Relaxed structures: LiAg3Cl4

Films of LiAg3Cl4 with (100) faces were cut to different thicknesses. Each has the bulk's composition, and bare surfaces. Indices refer to the conventional cell of the ordered crystal (C2/m). On the cubic axes of the simpler crystal in which Li and Ag aren't told apart, (100) is of the type {111}. The in-plane lattice was held at the bulk's, and all atoms relaxed.

The (100) surface of LiAg3Cl4 (C2/m), 6.4 Å film, relaxed in PBE (GPAW):
8
Lattice="6.7986 0 0 0 3.8716 0 0 0 19.2294" pbc="T T F"
Ag 5.593 1.936 7.629
Cl 0.419 0 7.769
Cl 3.184 1.936 8.201
Ag 4.535 0 9.615
Li 1.135 1.936 9.615
Cl 5.885 1.936 11.029
Cl 1.851 0 11.461
Ag 3.476 1.936 11.6

The (100) surface of LiAg3Cl4 (C2/m), 12.8 Å film, relaxed in PBE (GPAW):
16
Lattice="6.7986 0 0 0 3.8716 0 0 0 25.609" pbc="T T F"
Ag 5.555 1.936 7.676
Cl 0.36 0 7.807
Cl 3.111 1.936 7.839
Ag 4.187 0 9.448
Li 1.312 1.936 9.459
Cl 1.838 0 11.045
Cl 5.276 1.936 11.084
Ag 6.757 0 12.749
Ag 3.447 1.936 12.86
Cl 4.928 0 14.525
Cl 1.567 1.936 14.564
Li 2.094 0 16.15
Ag 6.017 1.936 16.161
Cl 0.294 0 17.77
Cl 3.046 1.936 17.802
Ag 4.649 0 17.933

The (100) surface of LiAg3Cl4 (C2/m), 19.1 Å film, relaxed in PBE (GPAW):
24
Lattice="6.7986 0 0 0 3.8716 0 0 0 31.9886" pbc="T T F"
Ag 5.758 1.936 7.744
Cl 0.57 0 7.859
Cl 3.318 1.936 7.911
Ag 4.403 0 9.525
Li 1.479 1.936 9.491
Cl 2.068 0 11.102
Cl 5.57 1.936 11.141
Ag 3.353 1.936 12.749
Ag 6.749 0 12.823
Cl 4.491 0 14.417
Cl 1.242 1.936 14.496
Li 2.27 0 15.994
Ag 5.67 1.936 15.994
Cl 3.299 1.936 17.492
Cl 0.049 0 17.571
Ag 4.591 0 19.166
Ag 1.188 1.936 19.24
Cl 5.769 1.936 20.848
Cl 2.473 0 20.886
Ag 0.138 0 22.464
Li 3.062 1.936 22.497
Cl 3.971 0 24.13
Cl 1.222 1.936 24.078
Ag 5.581 1.936 24.244
